Crystal record: HfIrAuSn (I-4m2)

This crystal was modelled from HfIrRhSn (I-4m2) by replacing Rh by Au.

We optimised the atoms and lattice with plane-wave r2SCAN in our DFT code, keeping the symmetry. We then ran vdW-DF-cx (Quantum ESPRESSO) on the result. For comparison we relaxed it with PBEsol (our DFT code) and the machine-learned potential PET-OMAD-S.

Computing times, on virtual CPUs of a shared AMD EPYC server
Method | k-points | One run
r2SCAN (our DFT code) | 11×11×11 | 74 s on 1 CPU
r2SCAN (GPAW) | 11×11×11 | not given
PBEsol (our DFT code) | 11×11×11 | 48 s on 1 CPU
vdW-DF-cx (Quantum ESPRESSO) | 11×11×11 | not given
rSCAN (VASP) | 11×11×11 | not given
SCAN+rVV10 (VASP) | 11×11×11 | not given
PET-OMAD-S | n/a | under 1 s on 1 CPU
One run is the wall time to compute the 4-atom cell from scratch, at fixed geometry with those k-points, plus any analysis of its bands, orbitals and charges, which differs between methods.

A machine-learned potential finds that this structure, once disturbed, distorts and gains at least 45 meV per atom. The Fermi velocity is from interpolated bands, which at times puts it 10 to 20% too low. The density of states is a broadened average over interpolated bands, and can be 20% or more from the value at the Fermi level itself.

data_HfIrAuSn
_symmetry_space_group_name_H-M 'I-4m2'
_symmetry_Int_Tables_number 119
_cell_length_a 4.441
_cell_length_b 4.441
_cell_length_c 7.38
_cell_angle_alpha 90
_cell_angle_beta 90
_cell_angle_gamma 90
loop_
_atom_site_label
_atom_site_fract_x
_atom_site_fract_y
_atom_site_fract_z
Au1 0.5 0 0.25
Sn1 0 0 0.5
Hf1 0 0 0
Ir1 0 0.5 0.25

Property | r2SCAN | PBEsol | PET-OMAD-S | vdW-DF-cx
Formation energy (eV/atom) | −0.400 | −0.405 | −0.413 | n/a
Volume per atom (Å³) | 18.19 | 17.90 | 17.91 | n/a
Density of states at E_F (states/eV per atom) | 0.33 | 0.36 | n/a | 0.41
Highest phonon at Γ (cm⁻¹) | n/a | 157 | 153 | n/a
Mean Fermi velocity (10⁵ m/s) | 3.1 | 3.0 | n/a | 3.1

It has no band gap in r2SCAN, and the states at the Fermi level are mainly Ir d and Hf d.

At 0 K, PBEsol finds it unstable against strain.